Relaxed structures: La2IrAuSi2

A uniaxial stress strained La2IrAuSi2 along [100]. Positive strain is tensile. Indices refer to the conventional cell of the ordered crystal (Imm2). On the tetragonal axes of the simpler crystal in which Ir and Au aren't told apart, [100] is of the type <100>. The atoms and the rest of the lattice relaxed, so that the only stress is the imposed one.

La2IrAuSi2 (Imm2), relaxed in PBEsol (VASP):
{"group": "Imm2", "cell": {"a": 4.228, "b": 4.262, "c": 14.591}, "sites": [["Au", "2a", 0, 0, 0.8358], ["Ir", "2b", 0, 0.5, 0.0883], ["La", "2a", 0, 0, 0.2415], ["La", "2b", 0, 0.5, 0.5042], ["Si", "2a", 0, 0, 0.6644], ["Si", "2b", 0, 0.5, 0.9238]]}

La2IrAuSi2 (Imm2), -3% uniaxial strain along [100], relaxed in PBEsol (VASP):
{"group": "Imm2", "cell": {"a": 4.1, "b": 4.299, "c": 14.748}, "sites": [["Au", "2b", 0, 0.5, 0.8363], ["Ir", "2a", 0, 0, 0.0856], ["La", "2a", 0, 0, 0.5054], ["La", "2b", 0, 0.5, 0.2425], ["Si", "2a", 0, 0, 0.9225], ["Si", "2b", 0, 0.5, 0.6657]]}

La2IrAuSi2 (Imm2), -1.5% uniaxial strain along [100], relaxed in PBEsol (VASP):
{"group": "Imm2", "cell": {"a": 4.164, "b": 4.281, "c": 14.669}, "sites": [["Au", "2a", 0, 0, 0.8361], ["Ir", "2b", 0, 0.5, 0.0869], ["La", "2a", 0, 0, 0.2419], ["La", "2b", 0, 0.5, 0.5048], ["Si", "2a", 0, 0, 0.6651], ["Si", "2b", 0, 0.5, 0.9232]]}

La2IrAuSi2 (Imm2), +1.5% uniaxial strain along [100], relaxed in PBEsol (VASP):
{"group": "Imm2", "cell": {"a": 4.244, "b": 4.29, "c": 14.519}, "sites": [["Au", "2b", 0, 0.5, 0.6645], ["Ir", "2a", 0, 0, 0.9105], ["La", "2a", 0, 0, 0.4963], ["La", "2b", 0, 0.5, 0.2587], ["Si", "2a", 0, 0, 0.0757], ["Si", "2b", 0, 0.5, 0.8363]]}

La2IrAuSi2 (Imm2), +3% uniaxial strain along [100], relaxed in PBEsol (VASP):
{"group": "Imm2", "cell": {"a": 4.226, "b": 4.354, "c": 14.449}, "sites": [["Au", "2b", 0, 0.5, 0.6647], ["Ir", "2a", 0, 0, 0.9093], ["La", "2a", 0, 0, 0.4969], ["La", "2b", 0, 0.5, 0.2588], ["Si", "2a", 0, 0, 0.0752], ["Si", "2b", 0, 0.5, 0.8369]]}

La2IrAuSi2 (Imm2), +3% uniaxial strain along [100], other dimensions held, relaxed in PBEsol (VASP):
{"group": "Imm2", "cell": {"a": 4.262, "b": 4.354, "c": 14.592}, "sites": [["Au", "2b", 0, 0.5, 0.6645], ["Ir", "2a", 0, 0, 0.9097], ["La", "2a", 0, 0, 0.4965], ["La", "2b", 0, 0.5, 0.2594], ["Si", "2a", 0, 0, 0.0749], ["Si", "2b", 0, 0.5, 0.8369]]}
